Relaxed structures: TiSiO4

In TiSiO4, one Si atom in 4 was replaced by Al or Ag. All runs used one cell of 24 atoms, in which the atoms and the lattice relaxed.

TiSiO4 (I-4), relaxed in PBE (GPAW):
{"group": "I-4", "cell": {"a": 5.637, "c": 7.973}, "sites": [["O", "8g", 0.0033, 0.2377, 0.1188], ["Si", "2a", 0, 0, 0], ["Ti", "2c", 0, 0.5, 0.25]]}

Al substituting for Si in TiSiO4 (I-4), 1 in 4, spin-polarized, relaxed in PBE (GPAW):
{"group": "I-4", "cell": {"a": 8.046, "c": 16.094}, "sites": [["Al", "2a", 0, 0, 0], ["O", "8g", 0.1129, 0.6232, 0.3084], ["O", "8g", 0.1136, 0.3774, 0.6916], ["O", "8g", 0.1168, 0.1175, 0.5592], ["O", "8g", 0.1259, 0.1265, 0.064], ["Si", "2b", 0, 0, 0.5], ["Si", "2c", 0, 0.5, 0.25], ["Si", "2d", 0, 0.5, 0.75], ["Ti", "8g", 0.2464, 0.7535, 0.3734]]}

Ag substituting for Si in TiSiO4 (I-4), 1 in 4, spin-polarized, relaxed in PBE (GPAW):
{"group": "I222", "cell": {"a": 6.896, "b": 8.4, "c": 16.483}, "sites": [["Ag", "2a", 0, 0, 0], ["O", "8k", 0.0079, 0.1718, 0.9183], ["O", "8k", 0.1326, 0.3885, 0.3305], ["O", "8k", 0.137, 0.3893, 0.7875], ["O", "8k", 0.1407, 0.1132, 0.4436], ["Si", "2c", 0, 0, 0.5], ["Si", "4j", 0, 0.5, 0.2708], ["Ti", "8k", 0.2164, 0.2671, 0.8721]]}
